Relaxed structures: Ca2Ge

Biaxial strain was applied to Ca2Ge in the (001) plane. Positive strain is tensile. The atoms and the rest of the lattice relaxed, so that the only stress is the imposed one.

Ca2Ge (Fm-3m), -1.5% biaxial strain in the (001) plane, relaxed in r2SCAN (VASP):
{"group": "I4/mmm", "cell": {"a": 5.001, "c": 7.215}, "sites": [["Ca", "4d", 0, 0.5, 0.25], ["Ge", "2a", 0, 0, 0]]}

Ca2Ge (Fm-3m), -1.5% biaxial strain in the (001) plane, relaxed in PBEsol (Quantum ESPRESSO):
{"group": "I4/mmm", "cell": {"a": 4.954, "c": 7.152}, "sites": [["Ca", "4d", 0, 0.5, 0.25], ["Ge", "2a", 0, 0, 0]]}

Ca2Ge (Fm-3m), -0.75% biaxial strain in the (001) plane, relaxed in r2SCAN (VASP):
{"group": "I4/mmm", "cell": {"a": 5.039, "c": 7.197}, "sites": [["Ca", "4d", 0, 0.5, 0.25], ["Ge", "2a", 0, 0, 0]]}

Ca2Ge (Fm-3m), -0.75% biaxial strain in the (001) plane, relaxed in PBEsol (Quantum ESPRESSO):
{"group": "I4/mmm", "cell": {"a": 4.992, "c": 7.132}, "sites": [["Ca", "4d", 0, 0.5, 0.25], ["Ge", "2a", 0, 0, 0]]}

Ca2Ge (Fm-3m), +0.75% biaxial strain in the (001) plane, relaxed in r2SCAN (VASP):
{"group": "I4/mmm", "cell": {"a": 5.115, "c": 7.164}, "sites": [["Ca", "4d", 0, 0.5, 0.25], ["Ge", "2a", 0, 0, 0]]}

Ca2Ge (Fm-3m), +0.75% biaxial strain in the (001) plane, relaxed in PBEsol (Quantum ESPRESSO):
{"group": "I4/mmm", "cell": {"a": 5.067, "c": 7.095}, "sites": [["Ca", "4d", 0, 0.5, 0.25], ["Ge", "2a", 0, 0, 0]]}

Ca2Ge (Fm-3m), +1.5% biaxial strain in the (001) plane, relaxed in r2SCAN (VASP):
{"group": "I4/mmm", "cell": {"a": 5.153, "c": 7.148}, "sites": [["Ca", "4d", 0, 0.5, 0.25], ["Ge", "2a", 0, 0, 0]]}

Ca2Ge (Fm-3m), +1.5% biaxial strain in the (001) plane, relaxed in PBEsol (Quantum ESPRESSO):
{"group": "I4/mmm", "cell": {"a": 5.105, "c": 7.078}, "sites": [["Ca", "4d", 0, 0.5, 0.25], ["Ge", "2a", 0, 0, 0]]}

Ca2Ge (Fm-3m), +1.5% biaxial strain in the (001) plane, other dimensions held, relaxed in r2SCAN (VASP):
{"group": "I4/mmm", "cell": {"a": 5.153, "c": 7.18}, "sites": [["Ca", "4d", 0, 0.5, 0.25], ["Ge", "2a", 0, 0, 0]]}

Ca2Ge (Fm-3m), +1.5% biaxial strain in the (001) plane, other dimensions held, relaxed in PBEsol (Quantum ESPRESSO):
{"group": "I4/mmm", "cell": {"a": 5.105, "c": 7.113}, "sites": [["Ca", "4d", 0, 0.5, 0.25], ["Ge", "2a", 0, 0, 0]]}
